Crystal record: KAgN2O4 (Cm)

This crystal was built from NaAgN2O4 (Cm; itself made from NaNO2 by substitution) by replacing Na by K.

PBE: plane-wave DFT (Quantum ESPRESSO), gave the structure
HSE06@PBE: hybrid DFT (GPAW), at the PBE geometry
SevenNet-l3i5+D3(BJ): machine-learned potential, relaxed for itself

Computing times, on virtual CPUs of a shared server
Method | k-points | One run
PBE (Quantum ESPRESSO) | 7×7×3 | 3.2 min on 4 CPUs
HSE06@PBE (GPAW) | 4×4×2 | not given
SevenNet-l3i5+D3(BJ) | n/a | under 1 s on 1 CPU
One run is the wall time to compute the 8-atom cell from scratch, at fixed geometry with those k-points, plus any analysis of its bands, orbitals and charges, which differs between methods.

Band gap (eV): PBE gives 2.17, HSE06@PBE gives 3.90
Formation energy (eV/atom): PBE gives −0.553, SevenNet-l3i5+D3(BJ) gives −0.596
Volume per atom (Å³): PBE gives 19.07, SevenNet-l3i5+D3(BJ) gives 16.60
Bulk modulus (GPa): SevenNet-l3i5+D3(BJ) gives 17

In PBE the gap is direct; the valence edge is mainly O p and Ag d; the conduction edge is mainly O p and N p.

At 0 K, SevenNet-l3i5+D3(BJ) finds no imaginary vibration in a supercell of 64 atoms.

The crystal is monoclinic (Cm). Its primitive cell in POSCAR format:
KAgN2O4
1.0
4.3128 -2.1373 0.2826
4.3128 2.1373 0.2826
0.4009 0 8.3013
N O K Ag
2 4 1 1
Direct
0.1052 0.1052 0.9274
0.5133 0.5133 0.4408
0.9666 0.9666 0.8986
0.5272 0.5272 0.5908
0.3758 0.3758 0.4044
0.1309 0.1309 0.0751
0.7929 0.7929 0.212
0.2992 0.2992 0.7398